Crystal record: Mg2HgZnSe4 (I-4)

This crystal was modelled from Hg3ZnSe4 (I-42m) by replacing 66.7% of the Hg by Mg in an ordered pattern.

How was it computed?
The geometry is from PBEsol (GPAW, 550 eV cutoff) under symmetry constraints. Values from the hybrid HSE06 (VASP), the machine-learned potential PET-OMat-S and the hybrid HSE12s (VASP) follow a separate relaxation.

Computing times, on virtual CPUs of a shared Intel Xeon server
Method | k-points | One run
PBEsol (GPAW) | 6×6×6 | 4 min on 2 CPUs
HSE12s (VASP) | 3×3×3 | not given
HSE06 (VASP) | 3×3×3 | not given
PET-OMat-S | n/a | under 1 s on 1 CPU
One run is the wall time to compute the 8-atom cell from scratch, at fixed geometry with those k-points, plus any analysis of its bands, orbitals and charges, which differs between methods. Semilocal runs correct the energies, forces and stresses of HSE12s (VASP) and HSE06 (VASP) for a coarse k-mesh, and a single run's time leaves them out.

Spin-orbit coupling is left out of the properties listed below, though the crystal holds Hg. HSE12s is a refit of the screened hybrid HSE06, with more exact exchange of half the range. The HSE06 k-mesh is coarse, which can put its gap about 0.1 eV off.

Where are the atoms?
Tetragonal, I-4 (No. 82), with a = 5.900 Å, c = 11.858 Å
Zn 2b (0, 0, 1/2)
Se 8g (0.252, 0.266, 0.1179)
Mg 2a (0, 0, 0), 2c (0, 1/2, 1/4)
Hg 2d (1/2, 0, 1/4)

Mg has 4 Se at 2.56 to 2.58 Å; Zn has 4 Se at 2.45 Å; Hg has 4 Se at 2.66 Å.

What does the calculation predict?
Property | PBEsol | HSE06 | PET-OMat-S | HSE12s
Band gap (eV) | 1.25 | 2.23 | n/a | 2.36
Formation energy (eV/atom) | −0.820 | −0.993 | −0.839 | n/a
Volume per atom (Å³) | 25.80 | 26.21 | 26.96 | 26.03
Bulk modulus (GPa) | 52 | n/a | 47 | n/a
Harmonic-mean electron mass (m_e) | n/a | 0.163 | n/a | n/a
Harmonic-mean hole mass (m_e) | n/a | 0.39 | n/a | n/a

In PBEsol the gap is direct; the valence edge is mainly Se p; the conduction edge is mainly Se s and Hg s.

What is known of its stability?
At 0 K, PBEsol finds no imaginary vibration at the zone centre. Its PBEsol energy of mixing from Hg3ZnSe4 and Mg3ZnSe4 in the I-42m structure is +4 meV/atom.